Relaxed structures: Ag2HgI4

In Ag2HgI4, every Ag atom was replaced by Li or Cu. Each began in the structure of Ag2HgI4, and the atoms and the lattice relaxed within its symmetry.

Ag2HgI4 (P-42m), relaxed in PBEsol (VASP):
{"group": "P-42m", "cell": {"a": 6.347, "c": 6.284}, "sites": [["Ag", "2f", 0, 0.5, 0.5], ["Hg", "1a", 0, 0, 0], ["I", "4n", 0.2667, 0.2667, 0.2382]]}

Ag2HgI4 (P-42m), relaxed in LDA (GPAW):
{"group": "P-42m", "cell": {"a": 6.221, "c": 6.202}, "sites": [["Ag", "2f", 0, 0.5, 0.5], ["Hg", "1a", 0, 0, 0], ["I", "4n", 0.2719, 0.2719, 0.2343]]}

Li2HgI4 (P-42m), relaxed in PBEsol (VASP):
{"group": "P-42m", "cell": {"a": 6.314, "c": 6.188}, "sites": [["Hg", "1a", 0, 0, 0], ["I", "4n", 0.2659, 0.2659, 0.2454], ["Li", "2f", 0, 0.5, 0.5]]}

Li2HgI4 (P-42m), relaxed in LDA (GPAW):
{"group": "P-42m", "cell": {"a": 6.156, "c": 6.129}, "sites": [["Hg", "1a", 0, 0, 0], ["I", "4n", 0.2714, 0.2714, 0.2435], ["Li", "2f", 0, 0.5, 0.5]]}

Cu2HgI4 (P-42m), relaxed in PBEsol (VASP):
{"group": "P-42m", "cell": {"a": 5.999, "c": 6.25}, "sites": [["Cu", "2f", 0, 0.5, 0.5], ["Hg", "1a", 0, 0, 0], ["I", "4n", 0.2688, 0.2688, 0.2661]]}

Cu2HgI4 (P-42m), relaxed in LDA (GPAW):
{"group": "P-42m", "cell": {"a": 5.924, "c": 6.128}, "sites": [["Cu", "2f", 0, 0.5, 0.5], ["Hg", "1a", 0, 0, 0], ["I", "4n", 0.2721, 0.2721, 0.2621]]}
